Relaxed structures: SrPb3O4

In SrPb3O4, every Sr atom was replaced by Ge, Sn or Ba. Each began in the structure of SrPb3O4, and the atoms and the lattice relaxed within its symmetry.

SrPb3O4 (I4mm), relaxed in HSE06:
{"group": "I4mm", "cell": {"a": 5.779, "c": 10.378}, "sites": [["O", "8c", 0.2429, 0.2429, 0.2487], ["Pb", "2a", 0, 0, 0.3587], ["Pb", "4b", 0, 0.5, 0.1441], ["Sr", "2a", 0, 0, 0.8584]]}

SrPb3O4 (I4mm), relaxed in PBEsol (doubtful: it relaxed to a cell whose proportions differ from the given one's by over 8%):
{"group": "I4mm", "cell": {"a": 5.826, "c": 9.28}, "sites": [["O", "8c", 0.2431, 0.2431, 0.2483], ["Pb", "2a", 0, 0, 0.3717], ["Pb", "4b", 0, 0.5, 0.133], ["Sr", "2a", 0, 0, 0.869]]}

SrPb3O4 (I4mm), relaxed in r2SCAN:
{"group": "I4mm", "cell": {"a": 5.812, "c": 9.702}, "sites": [["O", "8c", 0.2429, 0.2429, 0.2481], ["Pb", "2a", 0, 0, 0.3667], ["Pb", "4b", 0, 0.5, 0.1368], ["Sr", "2a", 0, 0, 0.8671]]}

Pb3GeO4 (I4mm), unstable to distortion according to a learned potential, relaxed in HSE06:
{"group": "I4mm", "cell": {"a": 5.451, "c": 10.711}, "sites": [["Ge", "2a", 0, 0, 0.838], ["O", "8c", 0.2389, 0.2389, 0.7549], ["Pb", "2a", 0, 0, 0.3673], ["Pb", "4b", 0, 0.5, 0.1375]]}

Pb3GeO4 (I4mm), unstable to distortion according to a learned potential, relaxed in PBEsol (doubtful: it relaxed to a cell whose proportions differ from the given one's by over 8%):
{"group": "I4mm", "cell": {"a": 5.472, "c": 9.802}, "sites": [["Ge", "2a", 0, 0, 0.8464], ["O", "8c", 0.2383, 0.2383, 0.7561], ["Pb", "2a", 0, 0, 0.3764], ["Pb", "4b", 0, 0.5, 0.1263]]}

Pb3GeO4 (I4mm), unstable to distortion according to a learned potential, relaxed in r2SCAN:
{"group": "I4mm", "cell": {"a": 5.464, "c": 10.28}, "sites": [["Ge", "2a", 0, 0, 0.8419], ["O", "8c", 0.2384, 0.2384, 0.7556], ["Pb", "2a", 0, 0, 0.3721], ["Pb", "4b", 0, 0.5, 0.1319]]}

SnPb3O4 (I4mm), relaxed in HSE06:
{"group": "I4mm", "cell": {"a": 5.555, "c": 10.901}, "sites": [["O", "8c", 0.2447, 0.2447, 0.7526], ["Pb", "2a", 0, 0, 0.3616], ["Pb", "4b", 0, 0.5, 0.1397], ["Sn", "2a", 0, 0, 0.8487]]}

SnPb3O4 (I4mm), relaxed in PBEsol (doubtful: it relaxed to a cell whose proportions differ from the given one's by over 8%):
{"group": "I4mm", "cell": {"a": 5.569, "c": 10.002}, "sites": [["O", "8c", 0.2445, 0.2445, 0.7532], ["Pb", "2a", 0, 0, 0.3709], ["Pb", "4b", 0, 0.5, 0.1291], ["Sn", "2a", 0, 0, 0.8582]]}

SnPb3O4 (I4mm), relaxed in r2SCAN:
{"group": "I4mm", "cell": {"a": 5.566, "c": 10.489}, "sites": [["O", "8c", 0.2444, 0.2444, 0.753], ["Pb", "2a", 0, 0, 0.3662], ["Pb", "4b", 0, 0.5, 0.1346], ["Sn", "2a", 0, 0, 0.8528]]}

BaPb3O4 (I4mm), relaxed in PBEsol (doubtful: it relaxed to a cell whose proportions differ from the given one's by over 8%):
{"group": "I4mm", "cell": {"a": 5.874, "c": 9.474}, "sites": [["Ba", "2a", 0, 0, 0.8858], ["O", "8c", 0.2409, 0.2409, 0.2448], ["Pb", "2a", 0, 0, 0.3659], ["Pb", "4b", 0, 0.5, 0.1345]]}

BaPb3O4 (I4mm), held on the lattice of SrPb3O4, relaxed in HSE06:
{"group": "I4mm", "cell": {"a": 5.78, "c": 10.418}, "sites": [["Ba", "2a", 0, 0, 0.8783], ["O", "8c", 0.2413, 0.2413, 0.2453], ["Pb", "2a", 0, 0, 0.3555], ["Pb", "4b", 0, 0.5, 0.1425]]}

BaPb3O4 (I4mm), held on the lattice of SrPb3O4, relaxed in PBEsol (doubtful: it relaxed to a cell whose proportions differ from the given one's by over 8%):
{"group": "I4mm", "cell": {"a": 5.826, "c": 9.281}, "sites": [["Ba", "2a", 0, 0, 0.89], ["O", "8c", 0.2409, 0.2409, 0.2445], ["Pb", "2a", 0, 0, 0.3695], ["Pb", "4b", 0, 0.5, 0.1313]]}

BaPb3O4 (I4mm), held on the lattice of SrPb3O4, relaxed in r2SCAN:
{"group": "I4mm", "cell": {"a": 5.812, "c": 9.705}, "sites": [["Ba", "2a", 0, 0, 0.8882], ["O", "8c", 0.2408, 0.2408, 0.2444], ["Pb", "2a", 0, 0, 0.3642], ["Pb", "4b", 0, 0.5, 0.1351]]}
